Relaxed structures: HgZnC4N4Se4

One point defect at a time was put into HgZnC4N4Se4: C vacancy; Se interstitial. The perfect cell has 28 atoms. Its lattice was held, and the atoms relaxed.

A neutral C vacancy in HgZnC4N4Se4 (P1), 28-atom cell, spin-polarized, relaxed in HSE06 (our DFT code):
27
Lattice="5.6763 5.6763 2.6825 5.6763 -5.6763 -2.6825 0 0 -10.73" pbc="T T T"
Hg 11.34 0.003 -10.721
C 3.228 0.66 -10.253
C 8.096 -0.587 -10.201
Se 4.652 -3.678 -9.642
Se 9.451 -1.036 -9.108
Se 1.885 1.116 -9.149
C 5.05 -2.407 -8.426
C 6.169 2.388 -8.374
N 5.258 -1.553 -7.675
N 5.834 1.535 -7.669
Zn 5.444 0.012 -6.463
Hg 0.115 -0.034 -5.649
N 7.132 -0.285 -5.44
N 3.82 0.21 -5.398
C 8.122 -0.522 -4.888
Se 2.549 0.909 -4.526
Se 6.826 3.659 -4.422
Se 4.656 -3.795 -4.291
Se 9.588 -0.977 -3.936
C 6.345 2.375 -3.257
C 5.066 -2.449 -3.169
N 5.312 -1.56 -2.471
N 6.068 1.524 -2.525
Zn 5.672 0.004 -1.343
N 7.203 -0.336 -0.162
N 4.116 0.397 -0.216
Se 6.733 3.681 1.241

A neutral C vacancy in HgZnC4N4Se4 (P1), 28-atom cell, spin-polarized, relaxed in PBEsol (VASP) (doubtful: it relaxed to a cell whose proportions differ from the given one's by over 8%):
27
Lattice="5.6184 5.6184 2.4338 5.6184 -5.6184 -2.4338 0 0 -9.7351" pbc="T T T"
N 7.135 -0.405 -9.804
C 3.173 0.716 -9.21
C 8.063 -0.685 -9.144
Se 4.466 -3.743 -8.845
Se 1.797 1.221 -8.162
Se 9.471 -1.169 -8.124
C 4.878 -2.382 -7.734
C 6.178 2.423 -7.735
N 5.103 -1.474 -7.028
N 5.802 1.564 -7.029
Zn 5.365 0.069 -5.855
Hg 0.105 -0.018 -4.993
N 7.034 -0.317 -4.889
N 3.793 0.31 -4.77
C 8.028 -0.615 -4.339
Se 4.52 -3.841 -4.099
Se 6.885 3.748 -4.106
Se 2.486 1.001 -3.933
Se 9.486 -1.146 -3.407
C 4.963 -2.463 -3.021
C 6.373 2.395 -3.033
Hg 5.623 -5.609 -2.45
N 5.235 -1.555 -2.33
N 6.064 1.501 -2.339
Zn 5.629 -0.02 -1.225
N 4.085 0.411 -0.145
Se 6.786 3.724 0.918

A neutral C vacancy in HgZnC4N4Se4 (P1), 28-atom cell, spin-polarized, relaxed in r2SCAN (our DFT code) (doubtful: it relaxed to a cell whose proportions differ from the given one's by over 8%):
27
Lattice="5.6502 5.6502 2.44 5.6502 -5.6502 -2.44 0 0 -9.76" pbc="T T T"
N 7.174 -0.419 -9.844
C 3.216 0.744 -9.257
C 8.097 -0.702 -9.197
Se 4.461 -3.731 -8.815
Se 9.498 -1.194 -8.188
Se 1.843 1.283 -8.237
C 4.884 -2.37 -7.722
C 6.248 2.417 -7.736
N 5.111 -1.463 -7.032
N 5.843 1.571 -7.049
Zn 5.378 0.087 -5.856
Hg 0.107 -0.012 -5.008
N 7.054 -0.322 -4.895
N 3.788 0.379 -4.787
C 8.041 -0.648 -4.371
Se 4.535 -3.848 -4.099
Se 6.973 3.747 -4.069
Se 2.496 1.002 -3.878
Se 9.496 -1.221 -3.479
C 4.981 -2.47 -3.036
C 6.432 2.395 -3.024
N 5.253 -1.566 -2.358
N 6.104 1.503 -2.356
Zn 5.661 -0.028 -1.243
N 4.12 0.413 -0.148
Hg 0.021 -0.003 -0.025
Se 6.899 3.711 0.966

A neutral Se interstitial in HgZnC4N4Se4 (P1), 28-atom cell, relaxed in HSE06 (our DFT code):
29
Lattice="5.6763 5.6763 2.6825 5.6763 -5.6763 -2.6825 0 0 -10.73" pbc="T T T"
C 7.563 -1.453 -10.767
Hg 11.2 0.065 -10.67
C 3.209 0.758 -10.285
Se 8.757 -2.419 -9.791
Se 4.542 -3.729 -9.258
Se 1.917 1.041 -9.084
Se 9.654 -0.544 -8.709
C 6.47 2.554 -8.395
C 5.13 -2.346 -8.275
N 5.457 -1.424 -7.659
N 6.28 1.654 -7.694
Zn 5.889 0.124 -6.535
N 7.394 -0.331 -5.372
N 4.31 0.592 -5.446
Hg 0.193 0.027 -5.228
C 3.411 0.823 -4.753
C 8.303 -0.661 -4.737
Se 4.585 -3.884 -4.469
Se 7.228 3.914 -3.997
Se 9.679 -1.21 -3.716
Se 2.046 1.241 -3.662
C 4.785 -2.419 -3.446
C 6.519 2.519 -3.124
N 4.877 -1.451 -2.819
N 6.063 1.592 -2.603
Zn 5.364 0.047 -1.661
N 6.829 -0.796 -0.63
N 4.026 0.554 -0.348
Se 6.813 3.924 1.224

A neutral Se interstitial in HgZnC4N4Se4 (P1), 28-atom cell, relaxed in PBEsol (VASP):
29
Lattice="5.6184 5.6184 2.4338 5.6184 -5.6184 -2.4338 0 0 -9.7351" pbc="T T T"
C 7.56 -1.43 -9.712
Hg 10.992 -0.048 -9.737
C 3.099 0.842 -9.276
Se 4.401 -3.713 -8.627
Se 1.705 1.205 -8.21
C 6.48 2.529 -7.755
C 4.998 -2.327 -7.632
Se 9.8 -0.868 -7.627
N 6.243 1.612 -7.063
N 5.322 -1.392 -7.003
Se 3.067 3.039 -6.433
Se 1.833 -1.673 -6.022
Zn 5.776 0.139 -5.909
N 4.21 0.652 -4.875
N 7.254 -0.357 -4.781
Hg 0.162 0.047 -4.844
Se 4.36 -3.917 -4.16
C 8.21 -0.721 -4.208
C 3.29 0.897 -4.182
Se 9.651 -1.29 -3.285
C 4.68 -2.436 -3.176
Se 1.879 1.321 -3.154
C 6.592 2.55 -2.875
N 4.856 -1.442 -2.578
N 6.025 1.617 -2.444
Zn 5.362 0.086 -1.505
N 6.851 -0.661 -0.498
N 3.995 0.58 -0.25
Se 6.885 3.932 0.924

A neutral Se interstitial in HgZnC4N4Se4 (P1), 28-atom cell, relaxed in r2SCAN (our DFT code):
29
Lattice="5.6502 5.6502 2.44 5.6502 -5.6502 -2.44 0 0 -9.76" pbc="T T T"
C 7.613 -1.408 -9.764
Hg 11.082 -0.099 -9.784
C 3.155 0.833 -9.363
Se 8.712 -2.56 -8.896
Se 4.414 -3.682 -8.61
Se 1.738 1.25 -8.369
Se 9.833 -0.88 -7.67
C 6.534 2.495 -7.749
C 5.013 -2.307 -7.622
N 5.347 -1.388 -6.995
N 6.276 1.603 -7.05
Se 1.827 -1.663 -6.009
Zn 5.792 0.139 -5.878
N 4.216 0.665 -4.852
Hg 0.144 0.076 -4.823
N 7.275 -0.36 -4.745
C 8.229 -0.745 -4.204
C 3.308 0.922 -4.167
Se 4.31 -3.942 -4.111
Se 9.671 -1.356 -3.333
C 4.694 -2.459 -3.171
Se 1.907 1.362 -3.148
C 6.615 2.58 -2.896
N 4.913 -1.467 -2.607
N 6.062 1.643 -2.485
Zn 5.423 0.084 -1.555
N 6.933 -0.642 -0.542
N 4.07 0.548 -0.26
Se 6.961 3.873 0.946
